Relaxed structures: C16H8Br8GaS4Se8

A uniaxial stress strained C16H8Br8GaS4Se8 along [001]. Positive strain is tensile. The atoms and the rest of the lattice relaxed, so that the only stress is the imposed one.

C16H8Br8GaS4Se8 (C2/c), relaxed in r2SCAN+D3(BJ):
{"group": "C2/c", "cell": {"a": 38.402, "b": 7.151, "c": 13.036, "beta": 109.35}, "sites": [["Br", "8f", 0.0373, 0.3604, 0.888], ["Br", "8f", 0.0376, 0.2534, 0.1876], ["Br", "8f", 0.1359, 0.3265, 0.2647], ["Br", "8f", 0.1377, 0.3319, 0.0018], ["C", "8f", 0.0609, 0.2362, 0.6071], ["C", "8f", 0.0614, 0.1143, 0.5125], ["C", "8f", 0.1356, 0.173, 0.6872], ["C", "8f", 0.1361, 0.1697, 0.5834], ["C", "8f", 0.1789, 0.3335, 0.2281], ["C", "8f", 0.1795, 0.3349, 0.126], ["C", "8f", 0.2098, 0.1625, 0.7097], ["C", "8f", 0.2472, 0.1618, 0.7476], ["Ga", "4e", 0, 0.4489, 0.25], ["H", "8f", 0.036, 0.2091, 0.6273], ["H", "8f", 0.0368, 0.1398, 0.4423], ["H", "8f", 0.0619, 0.3845, 0.5889], ["H", "8f", 0.0623, 0.0337, 0.0329], ["S", "8f", 0.0978, 0.1797, 0.7316], ["S", "8f", 0.099, 0.1684, 0.4631], ["Se", "8f", 0.1813, 0.1663, 0.8027], ["Se", "8f", 0.1822, 0.1602, 0.5604], ["Se", "8f", 0.2239, 0.3397, 0.3451], ["Se", "8f", 0.2254, 0.3413, 0.102]]}

C16H8Br8GaS4Se8 (C2/c), relaxed in rVV10:
{"group": "C2/c", "cell": {"a": 38.447, "b": 7.157, "c": 12.919, "beta": 109.14}, "sites": [["Br", "8f", 0.038, 0.3551, 0.8911], ["Br", "8f", 0.0383, 0.2503, 0.1864], ["Br", "8f", 0.1345, 0.3257, 0.2649], ["Br", "8f", 0.1363, 0.3326, 0.9981], ["C", "8f", 0.0593, 0.2385, 0.6053], ["C", "8f", 0.0597, 0.1152, 0.5097], ["C", "8f", 0.1345, 0.1736, 0.6865], ["C", "8f", 0.135, 0.1696, 0.5814], ["C", "8f", 0.1782, 0.3339, 0.228], ["C", "8f", 0.1788, 0.3357, 0.1245], ["C", "8f", 0.2096, 0.1612, 0.7094], ["C", "8f", 0.247, 0.1605, 0.7474], ["Ga", "4e", 0, 0.4505, 0.25], ["H", "8f", 0.0342, 0.2121, 0.6261], ["H", "8f", 0.035, 0.1408, 0.4383], ["H", "8f", 0.0604, 0.0336, 0.0304], ["H", "8f", 0.0604, 0.3875, 0.5868], ["S", "8f", 0.0964, 0.1811, 0.7321], ["S", "8f", 0.0978, 0.1671, 0.4589], ["Se", "8f", 0.1807, 0.1656, 0.8051], ["Se", "8f", 0.1817, 0.158, 0.5565], ["Se", "8f", 0.2236, 0.3416, 0.3479], ["Se", "8f", 0.2251, 0.3441, 0.0986]]}

C16H8Br8GaS4Se8 (C2/c), relaxed in r2SCAN+D3(BJ)-ATM:
{"group": "C2/c", "cell": {"a": 38.463, "b": 7.187, "c": 13.099, "beta": 109.41}, "sites": [["Br", "8f", 0.0372, 0.3615, 0.8878], ["Br", "8f", 0.0376, 0.2545, 0.188], ["Br", "8f", 0.136, 0.3266, 0.2644], ["Br", "8f", 0.1378, 0.3318, 0.0025], ["C", "8f", 0.0611, 0.2358, 0.6071], ["C", "8f", 0.0616, 0.1145, 0.513], ["C", "8f", 0.1357, 0.1729, 0.6871], ["C", "8f", 0.1362, 0.1697, 0.5839], ["C", "8f", 0.1789, 0.3334, 0.228], ["C", "8f", 0.1795, 0.3347, 0.1263], ["C", "8f", 0.2099, 0.1627, 0.7099], ["C", "8f", 0.2472, 0.162, 0.7477], ["Ga", "4e", 0, 0.4488, 0.25], ["H", "8f", 0.0362, 0.2089, 0.6272], ["H", "8f", 0.037, 0.1401, 0.443], ["H", "8f", 0.0621, 0.3832, 0.5891], ["H", "8f", 0.0625, 0.0328, 0.0332], ["S", "8f", 0.0979, 0.1796, 0.7312], ["S", "8f", 0.0992, 0.1684, 0.464], ["Se", "8f", 0.1814, 0.1665, 0.8023], ["Se", "8f", 0.1823, 0.1604, 0.5611], ["Se", "8f", 0.2239, 0.3394, 0.3444], ["Se", "8f", 0.2253, 0.3409, 0.1026]]}

C16H8Br8GaS4Se8 (C2/c), -1% uniaxial strain along [001], relaxed in r2SCAN+D3(BJ):
{"group": "C2/c", "cell": {"a": 38.422, "b": 7.16, "c": 12.909, "beta": 109.07}, "sites": [["Br", "8f", 0.0372, 0.3614, 0.8888], ["Br", "8f", 0.0377, 0.2521, 0.1874], ["Br", "8f", 0.1364, 0.3264, 0.268], ["Br", "8f", 0.1377, 0.3313, 0.0027], ["C", "8f", 0.0614, 0.2387, 0.6087], ["C", "8f", 0.0616, 0.1169, 0.5129], ["C", "8f", 0.1358, 0.1733, 0.6884], ["C", "8f", 0.1363, 0.17, 0.5836], ["C", "8f", 0.1792, 0.3334, 0.2302], ["C", "8f", 0.1797, 0.3347, 0.1269], ["C", "8f", 0.2099, 0.1626, 0.71], ["C", "8f", 0.2471, 0.1619, 0.7474], ["Ga", "4e", 0, 0.4479, 0.25], ["H", "8f", 0.0365, 0.2133, 0.6294], ["H", "8f", 0.0371, 0.144, 0.4424], ["H", "8f", 0.0621, 0.0309, 0.0331], ["H", "8f", 0.0627, 0.3867, 0.5907], ["S", "8f", 0.098, 0.1799, 0.7337], ["S", "8f", 0.0993, 0.1684, 0.4627], ["Se", "8f", 0.1814, 0.1666, 0.8044], ["Se", "8f", 0.1823, 0.1605, 0.5595], ["Se", "8f", 0.2242, 0.3398, 0.3472], ["Se", "8f", 0.2253, 0.3413, 0.1013]]}

C16H8Br8GaS4Se8 (C2/c), -1% uniaxial strain along [001], relaxed in rVV10:
{"group": "C2/c", "cell": {"a": 38.475, "b": 7.17, "c": 12.786, "beta": 108.85}, "sites": [["Br", "8f", 0.0377, 0.3561, 0.8921], ["Br", "8f", 0.0384, 0.249, 0.1867], ["Br", "8f", 0.1349, 0.3254, 0.2676], ["Br", "8f", 0.1365, 0.3319, 0.9986], ["C", "8f", 0.0598, 0.1186, 0.5108], ["C", "8f", 0.0598, 0.2413, 0.6079], ["C", "8f", 0.1347, 0.174, 0.6884], ["C", "8f", 0.1351, 0.1702, 0.5821], ["C", "8f", 0.1785, 0.3335, 0.2297], ["C", "8f", 0.1791, 0.3352, 0.1251], ["C", "8f", 0.2096, 0.1616, 0.7098], ["C", "8f", 0.2469, 0.1609, 0.7473], ["Ga", "4e", 0, 0.4497, 0.25], ["H", "8f", 0.0347, 0.2165, 0.6294], ["H", "8f", 0.0353, 0.1465, 0.4392], ["H", "8f", 0.06, 0.03, 0.031], ["H", "8f", 0.0613, 0.3901, 0.5898], ["S", "8f", 0.0966, 0.1808, 0.735], ["S", "8f", 0.098, 0.1673, 0.4591], ["Se", "8f", 0.1809, 0.166, 0.8072], ["Se", "8f", 0.1817, 0.1588, 0.5559], ["Se", "8f", 0.2239, 0.3417, 0.3499], ["Se", "8f", 0.2252, 0.344, 0.0977]]}

C16H8Br8GaS4Se8 (C2/c), -1% uniaxial strain along [001], relaxed in r2SCAN+D3(BJ)-ATM:
{"group": "C2/c", "cell": {"a": 38.478, "b": 7.197, "c": 12.971, "beta": 109.13}, "sites": [["Br", "8f", 0.0371, 0.3626, 0.8886], ["Br", "8f", 0.0377, 0.2531, 0.1878], ["Br", "8f", 0.1365, 0.3265, 0.2675], ["Br", "8f", 0.1379, 0.3318, 0.0033], ["C", "8f", 0.0616, 0.2381, 0.6086], ["C", "8f", 0.0617, 0.1168, 0.5133], ["C", "8f", 0.1359, 0.173, 0.6882], ["C", "8f", 0.1364, 0.1696, 0.584], ["C", "8f", 0.1792, 0.3335, 0.2299], ["C", "8f", 0.1797, 0.3348, 0.1271], ["C", "8f", 0.2099, 0.1626, 0.7101], ["C", "8f", 0.2471, 0.1618, 0.7475], ["Ga", "4e", 0, 0.4477, 0.25], ["H", "8f", 0.0367, 0.2129, 0.6292], ["H", "8f", 0.0373, 0.1438, 0.443], ["H", "8f", 0.0623, 0.0303, 0.0334], ["H", "8f", 0.0629, 0.3853, 0.5907], ["S", "8f", 0.0982, 0.1798, 0.7332], ["S", "8f", 0.0994, 0.1681, 0.4635], ["Se", "8f", 0.1815, 0.1667, 0.8038], ["Se", "8f", 0.1824, 0.1603, 0.5603], ["Se", "8f", 0.2242, 0.3397, 0.3465], ["Se", "8f", 0.2253, 0.3414, 0.1019]]}

C16H8Br8GaS4Se8 (C2/c), -0.5% uniaxial strain along [001], relaxed in r2SCAN+D3(BJ):
{"group": "C2/c", "cell": {"a": 38.413, "b": 7.155, "c": 12.974, "beta": 109.2}, "sites": [["Br", "8f", 0.0372, 0.3608, 0.8884], ["Br", "8f", 0.0377, 0.2527, 0.1877], ["Br", "8f", 0.1362, 0.3268, 0.2667], ["Br", "8f", 0.1377, 0.3319, 0.0026], ["C", "8f", 0.0613, 0.2384, 0.608], ["C", "8f", 0.0615, 0.1166, 0.5127], ["C", "8f", 0.1358, 0.1727, 0.6879], ["C", "8f", 0.1362, 0.1695, 0.5836], ["C", "8f", 0.179, 0.3337, 0.2293], ["C", "8f", 0.1796, 0.335, 0.1266], ["C", "8f", 0.2099, 0.1623, 0.7099], ["C", "8f", 0.2472, 0.1615, 0.7476], ["Ga", "4e", 0, 0.4484, 0.25], ["H", "8f", 0.0363, 0.213, 0.6284], ["H", "8f", 0.037, 0.1439, 0.4423], ["H", "8f", 0.062, 0.0314, 0.0326], ["H", "8f", 0.0626, 0.3865, 0.5902], ["S", "8f", 0.0979, 0.1793, 0.7326], ["S", "8f", 0.0992, 0.1681, 0.463], ["Se", "8f", 0.1814, 0.1663, 0.8036], ["Se", "8f", 0.1823, 0.1603, 0.5601], ["Se", "8f", 0.2241, 0.34, 0.3462], ["Se", "8f", 0.2253, 0.3415, 0.1017]]}

C16H8Br8GaS4Se8 (C2/c), -0.5% uniaxial strain along [001], relaxed in rVV10:
{"group": "C2/c", "cell": {"a": 38.452, "b": 7.16, "c": 12.85, "beta": 108.95}, "sites": [["Br", "8f", 0.0379, 0.3552, 0.8915], ["Br", "8f", 0.0384, 0.2497, 0.1867], ["Br", "8f", 0.1348, 0.3255, 0.2671], ["Br", "8f", 0.1363, 0.3328, 0.9991], ["C", "8f", 0.0596, 0.1183, 0.5102], ["C", "8f", 0.0597, 0.2418, 0.6067], ["C", "8f", 0.1346, 0.1735, 0.6875], ["C", "8f", 0.1351, 0.1692, 0.5818], ["C", "8f", 0.1784, 0.3336, 0.2294], ["C", "8f", 0.1789, 0.3356, 0.1253], ["C", "8f", 0.2096, 0.1616, 0.7097], ["C", "8f", 0.2469, 0.1608, 0.7473], ["Ga", "4e", 0, 0.4502, 0.25], ["H", "8f", 0.0345, 0.2178, 0.6278], ["H", "8f", 0.0351, 0.1463, 0.4388], ["H", "8f", 0.0597, 0.0304, 0.0306], ["H", "8f", 0.0613, 0.3906, 0.5886], ["S", "8f", 0.0964, 0.181, 0.7336], ["S", "8f", 0.0979, 0.166, 0.4591], ["Se", "8f", 0.1807, 0.1665, 0.8062], ["Se", "8f", 0.1817, 0.1585, 0.5563], ["Se", "8f", 0.2239, 0.3412, 0.3492], ["Se", "8f", 0.2251, 0.3441, 0.0983]]}

C16H8Br8GaS4Se8 (C2/c), -0.5% uniaxial strain along [001], relaxed in r2SCAN+D3(BJ)-ATM:
{"group": "C2/c", "cell": {"a": 38.471, "b": 7.191, "c": 13.037, "beta": 109.26}, "sites": [["Br", "8f", 0.0371, 0.3621, 0.8882], ["Br", "8f", 0.0377, 0.2537, 0.1881], ["Br", "8f", 0.1363, 0.3267, 0.2662], ["Br", "8f", 0.1378, 0.3322, 0.0031], ["C", "8f", 0.0615, 0.2378, 0.608], ["C", "8f", 0.0617, 0.1164, 0.5132], ["C", "8f", 0.1359, 0.1726, 0.6878], ["C", "8f", 0.1363, 0.1693, 0.584], ["C", "8f", 0.1791, 0.3337, 0.229], ["C", "8f", 0.1796, 0.335, 0.1268], ["C", "8f", 0.2099, 0.1624, 0.71], ["C", "8f", 0.2472, 0.1616, 0.7476], ["Ga", "4e", 0, 0.4483, 0.25], ["H", "8f", 0.0365, 0.2126, 0.6282], ["H", "8f", 0.0372, 0.1434, 0.4431], ["H", "8f", 0.0622, 0.0308, 0.0332], ["H", "8f", 0.0628, 0.3851, 0.5902], ["S", "8f", 0.0981, 0.1794, 0.7322], ["S", "8f", 0.0994, 0.1678, 0.4638], ["Se", "8f", 0.1814, 0.1666, 0.8031], ["Se", "8f", 0.1824, 0.1602, 0.5608], ["Se", "8f", 0.224, 0.3397, 0.3455], ["Se", "8f", 0.2253, 0.3414, 0.1023]]}

C16H8Br8GaS4Se8 (C2/c), +0.5% uniaxial strain along [001], relaxed in r2SCAN+D3(BJ):
{"group": "C2/c", "cell": {"a": 38.4, "b": 7.144, "c": 13.104, "beta": 109.43}, "sites": [["Br", "8f", 0.0373, 0.3597, 0.8876], ["Br", "8f", 0.0376, 0.2539, 0.1881], ["Br", "8f", 0.1359, 0.3272, 0.2654], ["Br", "8f", 0.1375, 0.3322, 0.0033], ["C", "8f", 0.0611, 0.2381, 0.6068], ["C", "8f", 0.0612, 0.116, 0.5125], ["C", "8f", 0.1356, 0.1723, 0.6868], ["C", "8f", 0.1361, 0.1691, 0.5837], ["C", "8f", 0.1788, 0.3336, 0.2286], ["C", "8f", 0.1794, 0.3348, 0.1268], ["C", "8f", 0.2099, 0.1627, 0.7098], ["C", "8f", 0.2472, 0.162, 0.7476], ["Ga", "4e", 0, 0.4494, 0.25], ["H", "8f", 0.036, 0.2128, 0.6266], ["H", "8f", 0.0367, 0.1432, 0.4425], ["H", "8f", 0.0618, 0.0322, 0.0324], ["H", "8f", 0.0625, 0.3864, 0.5892], ["S", "8f", 0.0977, 0.1789, 0.7308], ["S", "8f", 0.0991, 0.1675, 0.4637], ["Se", "8f", 0.1813, 0.1668, 0.8021], ["Se", "8f", 0.1823, 0.1606, 0.561], ["Se", "8f", 0.2239, 0.3394, 0.3448], ["Se", "8f", 0.2252, 0.3407, 0.1028]]}

C16H8Br8GaS4Se8 (C2/c), +0.5% uniaxial strain along [001], relaxed in rVV10:
{"group": "C2/c", "cell": {"a": 38.425, "b": 7.149, "c": 12.979, "beta": 109.19}, "sites": [["Br", "8f", 0.0379, 0.3544, 0.8908], ["Br", "8f", 0.0384, 0.2507, 0.1873], ["Br", "8f", 0.1344, 0.326, 0.2651], ["Br", "8f", 0.1362, 0.3332, 0.9991], ["C", "8f", 0.0593, 0.1177, 0.5102], ["C", "8f", 0.0594, 0.2411, 0.6058], ["C", "8f", 0.1345, 0.1728, 0.6866], ["C", "8f", 0.1349, 0.1686, 0.582], ["C", "8f", 0.1781, 0.3341, 0.2281], ["C", "8f", 0.1787, 0.336, 0.1251], ["C", "8f", 0.2096, 0.1611, 0.7095], ["C", "8f", 0.247, 0.1603, 0.7474], ["Ga", "4e", 0, 0.4511, 0.25], ["H", "8f", 0.0342, 0.2171, 0.6263], ["H", "8f", 0.0347, 0.1458, 0.4392], ["H", "8f", 0.0594, 0.0313, 0.0303], ["H", "8f", 0.0611, 0.3902, 0.588], ["S", "8f", 0.0963, 0.1802, 0.732], ["S", "8f", 0.0977, 0.1657, 0.4599], ["Se", "8f", 0.1807, 0.1662, 0.8047], ["Se", "8f", 0.1816, 0.1583, 0.5573], ["Se", "8f", 0.2236, 0.3415, 0.3476], ["Se", "8f", 0.2251, 0.3442, 0.0993]]}

C16H8Br8GaS4Se8 (C2/c), +0.5% uniaxial strain along [001], relaxed in r2SCAN+D3(BJ)-ATM:
{"group": "C2/c", "cell": {"a": 38.458, "b": 7.18, "c": 13.168, "beta": 109.49}, "sites": [["Br", "8f", 0.0372, 0.3609, 0.8873], ["Br", "8f", 0.0376, 0.255, 0.1885], ["Br", "8f", 0.136, 0.327, 0.2648], ["Br", "8f", 0.1376, 0.3326, 0.0039], ["C", "8f", 0.0613, 0.2376, 0.6067], ["C", "8f", 0.0614, 0.1158, 0.5129], ["C", "8f", 0.1357, 0.1723, 0.6867], ["C", "8f", 0.1362, 0.1688, 0.584], ["C", "8f", 0.1789, 0.3335, 0.2283], ["C", "8f", 0.1794, 0.3349, 0.1271], ["C", "8f", 0.2099, 0.1629, 0.7099], ["C", "8f", 0.2472, 0.1622, 0.7476], ["Ga", "4e", 0, 0.4493, 0.25], ["H", "8f", 0.0362, 0.2127, 0.6263], ["H", "8f", 0.0369, 0.1429, 0.4432], ["H", "8f", 0.062, 0.0316, 0.0328], ["H", "8f", 0.0626, 0.3851, 0.5891], ["S", "8f", 0.0979, 0.1791, 0.7303], ["S", "8f", 0.0992, 0.1671, 0.4645], ["Se", "8f", 0.1813, 0.1672, 0.8015], ["Se", "8f", 0.1824, 0.1605, 0.5617], ["Se", "8f", 0.2239, 0.339, 0.3442], ["Se", "8f", 0.2252, 0.3407, 0.1034]]}

C16H8Br8GaS4Se8 (C2/c), +1% uniaxial strain along [001], relaxed in r2SCAN+D3(BJ):
{"group": "C2/c", "cell": {"a": 38.394, "b": 7.139, "c": 13.169, "beta": 109.54}, "sites": [["Br", "8f", 0.0374, 0.3591, 0.8872], ["Br", "8f", 0.0376, 0.2545, 0.1884], ["Br", "8f", 0.1358, 0.3271, 0.2646], ["Br", "8f", 0.1374, 0.3322, 0.0036], ["C", "8f", 0.061, 0.2381, 0.6063], ["C", "8f", 0.0611, 0.1159, 0.5125], ["C", "8f", 0.1356, 0.1723, 0.6864], ["C", "8f", 0.136, 0.1691, 0.5837], ["C", "8f", 0.1787, 0.3333, 0.2281], ["C", "8f", 0.1793, 0.3345, 0.1269], ["C", "8f", 0.2099, 0.1632, 0.7097], ["C", "8f", 0.2472, 0.1625, 0.7476], ["Ga", "4e", 0, 0.45, 0.25], ["H", "8f", 0.0359, 0.213, 0.6258], ["H", "8f", 0.0366, 0.1431, 0.4427], ["H", "8f", 0.0617, 0.0324, 0.0323], ["H", "8f", 0.0624, 0.3866, 0.5888], ["S", "8f", 0.0976, 0.1789, 0.73], ["S", "8f", 0.099, 0.1674, 0.4641], ["Se", "8f", 0.1812, 0.1673, 0.8014], ["Se", "8f", 0.1823, 0.161, 0.5615], ["Se", "8f", 0.2239, 0.3388, 0.3441], ["Se", "8f", 0.2251, 0.3402, 0.1034]]}

C16H8Br8GaS4Se8 (C2/c), +1% uniaxial strain along [001], relaxed in rVV10:
{"group": "C2/c", "cell": {"a": 38.415, "b": 7.141, "c": 13.044, "beta": 109.3}, "sites": [["Br", "8f", 0.038, 0.3539, 0.8905], ["Br", "8f", 0.0384, 0.2511, 0.1876], ["Br", "8f", 0.1343, 0.326, 0.2643], ["Br", "8f", 0.1361, 0.3331, 0.9994], ["C", "8f", 0.0592, 0.1176, 0.5103], ["C", "8f", 0.0593, 0.2411, 0.6054], ["C", "8f", 0.1344, 0.1728, 0.6862], ["C", "8f", 0.1348, 0.1687, 0.5821], ["C", "8f", 0.178, 0.3339, 0.2277], ["C", "8f", 0.1786, 0.3357, 0.1252], ["C", "8f", 0.2096, 0.1616, 0.7095], ["C", "8f", 0.247, 0.1608, 0.7474], ["Ga", "4e", 0, 0.4515, 0.25], ["H", "8f", 0.034, 0.217, 0.6256], ["H", "8f", 0.0346, 0.1457, 0.4395], ["H", "8f", 0.0593, 0.0316, 0.0303], ["H", "8f", 0.0609, 0.3904, 0.5877], ["S", "8f", 0.0962, 0.1802, 0.7312], ["S", "8f", 0.0976, 0.1658, 0.4604], ["Se", "8f", 0.1806, 0.1666, 0.804], ["Se", "8f", 0.1816, 0.1587, 0.5578], ["Se", "8f", 0.2235, 0.341, 0.3468], ["Se", "8f", 0.225, 0.3436, 0.0999]]}

C16H8Br8GaS4Se8 (C2/c), +1% uniaxial strain along [001], relaxed in r2SCAN+D3(BJ)-ATM:
{"group": "C2/c", "cell": {"a": 38.451, "b": 7.174, "c": 13.234, "beta": 109.61}, "sites": [["Br", "8f", 0.0373, 0.3602, 0.8869], ["Br", "8f", 0.0376, 0.2556, 0.1887], ["Br", "8f", 0.1359, 0.3269, 0.2641], ["Br", "8f", 0.1375, 0.3326, 0.0042], ["C", "8f", 0.0611, 0.2377, 0.6062], ["C", "8f", 0.0613, 0.1158, 0.5129], ["C", "8f", 0.1356, 0.1723, 0.6862], ["C", "8f", 0.1361, 0.1688, 0.5841], ["C", "8f", 0.1788, 0.3332, 0.2279], ["C", "8f", 0.1793, 0.3346, 0.1272], ["C", "8f", 0.2099, 0.1633, 0.7098], ["C", "8f", 0.2473, 0.1626, 0.7476], ["Ga", "4e", 0, 0.4499, 0.25], ["H", "8f", 0.0361, 0.2129, 0.6255], ["H", "8f", 0.0367, 0.1428, 0.4433], ["H", "8f", 0.0618, 0.0317, 0.0327], ["H", "8f", 0.0625, 0.3853, 0.5886], ["S", "8f", 0.0978, 0.1791, 0.7294], ["S", "8f", 0.0991, 0.1669, 0.4649], ["Se", "8f", 0.1813, 0.1677, 0.8008], ["Se", "8f", 0.1823, 0.1609, 0.5622], ["Se", "8f", 0.2238, 0.3384, 0.3435], ["Se", "8f", 0.2252, 0.3401, 0.104]]}

C16H8Br8GaS4Se8 (C2/c), +1% uniaxial strain along [001], other dimensions held, relaxed in r2SCAN+D3(BJ):
{"group": "C2/c", "cell": {"a": 38.447, "b": 7.15, "c": 13.169, "beta": 109.53}, "sites": [["Br", "8f", 0.0373, 0.3598, 0.8873], ["Br", "8f", 0.0377, 0.2545, 0.1886], ["Br", "8f", 0.136, 0.3268, 0.2647], ["Br", "8f", 0.1375, 0.3322, 0.0037], ["C", "8f", 0.0613, 0.2386, 0.6067], ["C", "8f", 0.0613, 0.1164, 0.5128], ["C", "8f", 0.1357, 0.1725, 0.6866], ["C", "8f", 0.1362, 0.1692, 0.5839], ["C", "8f", 0.1788, 0.3331, 0.2282], ["C", "8f", 0.1794, 0.3345, 0.127], ["C", "8f", 0.2099, 0.1632, 0.7098], ["C", "8f", 0.2473, 0.1625, 0.7476], ["Ga", "4e", 0, 0.4496, 0.25], ["H", "8f", 0.0362, 0.2137, 0.6262], ["H", "8f", 0.0368, 0.1438, 0.4431], ["H", "8f", 0.0618, 0.0316, 0.0326], ["H", "8f", 0.0627, 0.3867, 0.5892], ["S", "8f", 0.0979, 0.1791, 0.7302], ["S", "8f", 0.0992, 0.1675, 0.4644], ["Se", "8f", 0.1814, 0.1674, 0.8015], ["Se", "8f", 0.1824, 0.161, 0.5616], ["Se", "8f", 0.2239, 0.3387, 0.3442], ["Se", "8f", 0.2252, 0.3403, 0.1034]]}

C16H8Br8GaS4Se8 (C2/c), +1% uniaxial strain along [001], other dimensions held, relaxed in rVV10:
{"group": "C2/c", "cell": {"a": 38.487, "b": 7.158, "c": 13.044, "beta": 109.3}, "sites": [["Br", "8f", 0.0379, 0.3545, 0.8906], ["Br", "8f", 0.0384, 0.2515, 0.1876], ["Br", "8f", 0.1345, 0.3263, 0.2645], ["Br", "8f", 0.1363, 0.3332, 0.9994], ["C", "8f", 0.0595, 0.1175, 0.5105], ["C", "8f", 0.0596, 0.2406, 0.6057], ["C", "8f", 0.1346, 0.1724, 0.6864], ["C", "8f", 0.135, 0.1684, 0.5823], ["C", "8f", 0.1781, 0.3341, 0.2277], ["C", "8f", 0.1787, 0.336, 0.1252], ["C", "8f", 0.2097, 0.1611, 0.7096], ["C", "8f", 0.247, 0.1603, 0.7474], ["Ga", "4e", 0, 0.4514, 0.25], ["H", "8f", 0.0344, 0.2165, 0.626], ["H", "8f", 0.0349, 0.1457, 0.4397], ["H", "8f", 0.0596, 0.0314, 0.0304], ["H", "8f", 0.0612, 0.3896, 0.5881], ["S", "8f", 0.0964, 0.1797, 0.7314], ["S", "8f", 0.0978, 0.1659, 0.4606], ["Se", "8f", 0.1808, 0.166, 0.8042], ["Se", "8f", 0.1817, 0.1583, 0.5579], ["Se", "8f", 0.2236, 0.3414, 0.3468], ["Se", "8f", 0.225, 0.3441, 0.0999]]}

C16H8Br8GaS4Se8 (C2/c), +1% uniaxial strain along [001], other dimensions held, relaxed in r2SCAN+D3(BJ)-ATM:
{"group": "C2/c", "cell": {"a": 38.503, "b": 7.188, "c": 13.234, "beta": 109.59}, "sites": [["Br", "8f", 0.0372, 0.361, 0.887], ["Br", "8f", 0.0376, 0.2556, 0.1889], ["Br", "8f", 0.136, 0.3268, 0.2642], ["Br", "8f", 0.1376, 0.3326, 0.0043], ["C", "8f", 0.0614, 0.2381, 0.6065], ["C", "8f", 0.0615, 0.1165, 0.5131], ["C", "8f", 0.1358, 0.1723, 0.6864], ["C", "8f", 0.1363, 0.1689, 0.5843], ["C", "8f", 0.1788, 0.3331, 0.2279], ["C", "8f", 0.1794, 0.3346, 0.1272], ["C", "8f", 0.21, 0.1633, 0.7099], ["C", "8f", 0.2473, 0.1626, 0.7476], ["Ga", "4e", 0, 0.4495, 0.25], ["H", "8f", 0.0364, 0.2136, 0.6259], ["H", "8f", 0.037, 0.1438, 0.4436], ["H", "8f", 0.062, 0.0308, 0.0328], ["H", "8f", 0.0629, 0.3854, 0.5891], ["S", "8f", 0.098, 0.1791, 0.7297], ["S", "8f", 0.0993, 0.1672, 0.4651], ["Se", "8f", 0.1814, 0.1676, 0.8009], ["Se", "8f", 0.1824, 0.1609, 0.5623], ["Se", "8f", 0.2239, 0.3384, 0.3435], ["Se", "8f", 0.2252, 0.3402, 0.104]]}
